Cubic Pt2SiGe3 from first principles

Pt2SiGe3 was modelled from NiSi2 (Fm-3m) by replacing Ni by Pt, then replacing 75% of the Si by Ge in an ordered pattern.

Our DFT code relaxed the cell in r2SCAN, with our DFT code's soft PAW datasets, plane waves to 500 eV, Gaussian smearing of 0.1 eV. A copy was also relaxed with the hybrid HSE06 (our DFT code), PBEsol (our DFT code) and the machine-learned potential SevenNet-l3i5.

Computing times, on virtual CPUs of a shared AMD EPYC server
Method | k-points | One run
r2SCAN (our DFT code) | 6×6×6 | 51 s on 1 CPU
PBEsol (our DFT code) | 6×6×6 | 28 s on 1 CPU
rMS-RPBEl (VASP) | 6×6×6 | not given
HSE06 (our DFT code) | 6×6×6 | 58 s on 8 CPUs
SevenNet-l3i5 | n/a | 1.1 s on 1 CPU
One run is the wall time to compute the 12-atom cell from scratch, at fixed geometry with those k-points, plus any analysis of its bands, orbitals and charges, which differs between methods.

HSE06 tends to make a metal's bands too wide and its moments too large, so a GGA is often nearer to measurement. The density of states is a broadened average over interpolated bands, and can be 20% or more from the value at the Fermi level itself.

Cubic, Pn-3m (No. 224, origin choice 1), with a = 5.960 Å
Ge 6d (0, 0, 1/2)
Si 2a (0, 0, 0)
Pt 4c (1/4, 1/4, 3/4)

At 0 K, r2SCAN finds no imaginary vibration at the zone centre. Its r2SCAN energy of mixing from PtSi2 and PtGe2 in the Fm-3m structure is +26 meV/atom.

Method | Formation energy (eV/atom) | Volume per atom (Å³) | Bulk modulus (GPa) | Density of states within 0.4 eV of E_F (states/eV per atom)
r2SCAN | −0.289 | 17.65 | n/a | 0.34
HSE06 | −0.376 | 17.53 | 142 | 0.30
PBEsol | −0.371 | 17.50 | n/a | 0.38
SevenNet-l3i5 | −0.346 | 17.61 | 116 | n/a

It has no band gap in r2SCAN, and the states at the Fermi level are mainly Ge p, Pt d and Ge s. It has none in HSE06 either.